Relaxed structures: La3Ru2Ge3

In La3Ru2Ge3, every Ge atom was replaced by Al, Si or Ga. Each began in the structure of La3Ru2Ge3, and the atoms and the lattice relaxed within its symmetry.

La3Ru2Al3 (C2/m), relaxed in PBEsol:
{"group": "C2/m", "cell": {"a": 15.823, "b": 4.635, "c": 5.06, "beta": 98.31}, "sites": [["Al", "2d", 0, 0.5, 0.5], ["Al", "4i", 0.1415, 0.5, 0.0413], ["La", "2a", 0, 0, 0], ["La", "4i", 0.1643, 0, 0.5653], ["Ru", "4i", 0.2066, 0, 0.0967]]}

La3Ru2Al3 (C2/m), relaxed in r2SCAN+D3(BJ):
{"group": "C2/m", "cell": {"a": 15.974, "b": 4.669, "c": 5.072, "beta": 98.05}, "sites": [["Al", "2d", 0, 0.5, 0.5], ["Al", "4i", 0.1433, 0.5, 0.035], ["La", "2a", 0, 0, 0], ["La", "4i", 0.1636, 0, 0.5597], ["Ru", "4i", 0.2053, 0, 0.0944]]}

La3Ru2Si3 (C2/m), unstable to distortion according to a learned potential, relaxed in PBEsol:
{"group": "C2/m", "cell": {"a": 15.931, "b": 4.357, "c": 5.21, "beta": 102.55}, "sites": [["La", "2a", 0, 0, 0], ["La", "4i", 0.1585, 0, 0.5601], ["Ru", "4i", 0.2067, 0, 0.0936], ["Si", "2d", 0, 0.5, 0.5], ["Si", "4i", 0.1496, 0.5, 0.0227]]}

La3Ru2Si3 (C2/m), unstable to distortion according to a learned potential, relaxed in r2SCAN+D3(BJ):
{"group": "C2/m", "cell": {"a": 16.125, "b": 4.385, "c": 5.269, "beta": 102.09}, "sites": [["La", "2a", 0, 0, 0], ["La", "4i", 0.1568, 0, 0.5592], ["Ru", "4i", 0.2047, 0, 0.0876], ["Si", "2d", 0, 0.5, 0.5], ["Si", "4i", 0.1541, 0.5, 0.0308]]}

La3Ru2Ga3 (C2/m), relaxed in PBEsol:
{"group": "C2/m", "cell": {"a": 15.855, "b": 4.55, "c": 5.052, "beta": 98.29}, "sites": [["Ga", "2d", 0, 0.5, 0.5], ["Ga", "4i", 0.1393, 0.5, 0.0537], ["La", "2a", 0, 0, 0], ["La", "4i", 0.1626, 0, 0.5671], ["Ru", "4i", 0.2086, 0, 0.0895]]}

La3Ru2Ga3 (C2/m), relaxed in r2SCAN+D3(BJ):
{"group": "C2/m", "cell": {"a": 16.031, "b": 4.576, "c": 5.07, "beta": 98.13}, "sites": [["Ga", "2d", 0, 0.5, 0.5], ["Ga", "4i", 0.1408, 0.5, 0.0505], ["La", "2a", 0, 0, 0], ["La", "4i", 0.1619, 0, 0.5636], ["Ru", "4i", 0.2076, 0, 0.0846]]}

La3Ru2Si3 (C2/m), held on the lattice of La3Ru2Ge3, relaxed in r2SCAN:
{"group": "C2/m", "cell": {"a": 16.316, "b": 4.496, "c": 5.255, "beta": 101.23}, "sites": [["La", "2a", 0, 0, 0], ["La", "4i", 0.1558, 0, 0.559], ["Ru", "4i", 0.2028, 0, 0.0798], ["Si", "2d", 0, 0.5, 0.5], ["Si", "4i", 0.1573, 0.5, 0.0362]]}

La3Ru2Si3 (C2/m), held on the lattice of La3Ru2Ge3, relaxed in PBEsol:
{"group": "C2/m", "cell": {"a": 15.945, "b": 4.451, "c": 5.151, "beta": 99.99}, "sites": [["La", "2a", 0, 0, 0], ["La", "4i", 0.1579, 0, 0.5621], ["Ru", "4i", 0.2049, 0, 0.0897], ["Si", "2d", 0, 0.5, 0.5], ["Si", "4i", 0.1515, 0.5, 0.037]]}

La3Ru2Si3 (C2/m), held on the lattice of La3Ru2Ge3, relaxed in r2SCAN+D3(BJ):
{"group": "C2/m", "cell": {"a": 16.173, "b": 4.473, "c": 5.209, "beta": 101.14}, "sites": [["La", "2a", 0, 0, 0], ["La", "4i", 0.1562, 0, 0.5584], ["Ru", "4i", 0.2033, 0, 0.0826], ["Si", "2d", 0, 0.5, 0.5], ["Si", "4i", 0.1554, 0.5, 0.0339]]}
